Relaxed structures: CdGa2Te4

A uniaxial stress strained CdGa2Te4 along [001]. Positive strain is tensile. The atoms and the rest of the lattice relaxed, so that the only stress is the imposed one.

CdGa2Te4 (I-4), relaxed in PBE (Quantum ESPRESSO):
{"group": "I-4", "cell": {"a": 6.25, "c": 11.992}, "sites": [["Cd", "2a", 0, 0, 0], ["Ga", "2b", 0, 0, 0.5], ["Ga", "2c", 0, 0.5, 0.25], ["Te", "8g", 0.2236, 0.2487, 0.6387]]}

CdGa2Te4 (I-4), -1.5% uniaxial strain along [001], relaxed in PBE (Quantum ESPRESSO):
{"group": "I-4", "cell": {"a": 6.286, "c": 11.813}, "sites": [["Cd", "2a", 0, 0, 0], ["Ga", "2b", 0, 0, 0.5], ["Ga", "2c", 0, 0.5, 0.25], ["Te", "8g", 0.224, 0.2481, 0.6393]]}

CdGa2Te4 (I-4), -1.5% uniaxial strain along [001], relaxed in PBEsol (GPAW):
{"group": "I-4", "cell": {"a": 6.129, "c": 11.624}, "sites": [["Cd", "2a", 0, 0, 0], ["Ga", "2b", 0, 0, 0.5], ["Ga", "2c", 0, 0.5, 0.25], ["Te", "8g", 0.221, 0.2542, 0.6403]]}

CdGa2Te4 (I-4), -0.75% uniaxial strain along [001], relaxed in PBE (Quantum ESPRESSO):
{"group": "I-4", "cell": {"a": 6.269, "c": 11.903}, "sites": [["Cd", "2a", 0, 0, 0], ["Ga", "2b", 0, 0, 0.5], ["Ga", "2c", 0, 0.5, 0.25], ["Te", "8g", 0.2239, 0.2483, 0.639]]}

CdGa2Te4 (I-4), -0.75% uniaxial strain along [001], relaxed in PBEsol (GPAW):
{"group": "I-4", "cell": {"a": 6.111, "c": 11.713}, "sites": [["Cd", "2a", 0, 0, 0], ["Ga", "2b", 0, 0, 0.5], ["Ga", "2c", 0, 0.5, 0.25], ["Te", "8g", 0.2207, 0.2545, 0.64]]}

CdGa2Te4 (I-4), +0.75% uniaxial strain along [001], relaxed in PBE (Quantum ESPRESSO):
{"group": "I-4", "cell": {"a": 6.232, "c": 12.083}, "sites": [["Cd", "2a", 0, 0, 0], ["Ga", "2b", 0, 0, 0.5], ["Ga", "2c", 0, 0.5, 0.25], ["Te", "8g", 0.2235, 0.2489, 0.6384]]}

CdGa2Te4 (I-4), +0.75% uniaxial strain along [001], relaxed in PBEsol (GPAW):
{"group": "I-4", "cell": {"a": 6.074, "c": 11.89}, "sites": [["Cd", "2a", 0, 0, 0], ["Ga", "2b", 0, 0, 0.5], ["Ga", "2c", 0, 0.5, 0.25], ["Te", "8g", 0.2203, 0.2551, 0.6394]]}

CdGa2Te4 (I-4), +1.5% uniaxial strain along [001], relaxed in PBE (Quantum ESPRESSO):
{"group": "I-4", "cell": {"a": 6.215, "c": 12.173}, "sites": [["Cd", "2a", 0, 0, 0], ["Ga", "2b", 0, 0, 0.5], ["Ga", "2c", 0, 0.5, 0.25], ["Te", "8g", 0.2233, 0.2491, 0.6381]]}

CdGa2Te4 (I-4), +1.5% uniaxial strain along [001], relaxed in PBEsol (GPAW):
{"group": "I-4", "cell": {"a": 6.056, "c": 11.978}, "sites": [["Cd", "2a", 0, 0, 0], ["Ga", "2b", 0, 0, 0.5], ["Ga", "2c", 0, 0.5, 0.25], ["Te", "8g", 0.2201, 0.2553, 0.6391]]}

CdGa2Te4 (I-4), +1.5% uniaxial strain along [001], other dimensions held, relaxed in PBE (Quantum ESPRESSO):
{"group": "I-4", "cell": {"a": 6.25, "c": 12.173}, "sites": [["Cd", "2a", 0, 0, 0], ["Ga", "2b", 0, 0, 0.5], ["Ga", "2c", 0, 0.5, 0.25], ["Te", "8g", 0.2247, 0.2476, 0.6377]]}

CdGa2Te4 (I-4), +1.5% uniaxial strain along [001], other dimensions held, relaxed in PBEsol (GPAW):
{"group": "I-4", "cell": {"a": 6.092, "c": 11.978}, "sites": [["Cd", "2a", 0, 0, 0], ["Ga", "2b", 0, 0, 0.5], ["Ga", "2c", 0, 0.5, 0.25], ["Te", "8g", 0.2216, 0.2536, 0.6388]]}
